Crystal record: Li2MnCd2Si3 (Pn-3m)

The starting structure is that of Li3Ag2Ge3 (Pn-3m), with the Li on one of its sites replaced by Mn, Ag replaced by Cd, and Ge replaced by Si.

Method
VASP relaxed the atoms and the lattice in PBE, with PBE PAW potentials (Li_sv, Si, Mn_pv, Cd), a 520 eV cutoff, Gaussian smearing of 0.1 eV and 4×4×4 k-points along the computed cell's own vectors. The spins are collinear and spin–orbit coupling is left out, so no moment has an orbital part. An atom's moment is the part within a sphere round it, so the atoms' moments needn't add up to the cell's. In a test, such moments on V to Ni lay typically 0.2 to 0.4 μB from measured ordered moments. In a test, a search of spin orders like the one below ended with antiparallel spins for three in four known antiferromagnets, and with parallel ones for seven in eight ferromagnets.

Computing times, on virtual CPUs of a shared Intel Xeon server
Method | k-points | Work | Runs | Total CPU time
PBE (VASP) | 4×4×4 | 1 cell of 16 atoms, relaxed | 3 | 14 min
A total includes any relaxation, mostly from another method's geometry, and further runs for band edges, spin states, other properties or references, whose cells and meshes can differ.

A machine-learned potential finds that the relaxed structure, once disturbed, distorts and gains about 279 meV per atom or more. The PBE formation energy is against the pure elements, each relaxed by the same method, and has no fitted corrections. In a test on known compounds, such values lay typically 0.05 eV per atom from measured enthalpies, and over 0.18 in one case of ten.

Structure
The crystal is cubic (Pn-3m). Its 16-atom cell in POSCAR format:
Li2MnCd2Si3
1.0
6.5184 0 0
0 6.5184 0
0 0 6.5184
Li Si Mn Cd
4 6 2 4
Direct
0.75 0.25 0.25
0.25 0.25 0.75
0.25 0.75 0.25
0.75 0.75 0.75
0 0.5 0.5
0 0.5 0
0 0 0.5
0.5 0.5 0
0.5 0 0
0.5 0 0.5
0 0 0
0.5 0.5 0.5
0.75 0.25 0.75
0.25 0.25 0.25
0.75 0.75 0.25
0.25 0.75 0.75

Spin moments in μB, in the same order of atoms:
PBE: 0.00 0.00 0.00 0.00 0.03 0.03 0.03 0.03 0.03 0.03 3.83 3.83 0.00 0.00 0.00 0.00

Results
Net spin moment of the 16-atom cell: PBE gives 8.57 μB
Formation energy: PBE gives 0.294 eV/atom
Volume: PBE gives 17.31 Å³ per atom

In PBE the state given has parallel spins, and no gap or one of under 0.1 eV. Its spins started with sizes of 4 μB on Mn. The crystal was first relaxed from a start with parallel spins, and one other pattern of signs was then tried at that geometry. The first state is the one given. The other had antiparallel spins that cancel, and lay 36 meV per atom of Mn above it. An order that wasn't tried may lie lower. The relaxation kept the symmetry of the atoms and their starting spins. Any distortions of under 0.02 Å were then averaged out.

As the formation energy is positive, the crystal is unstable against its elements in this method.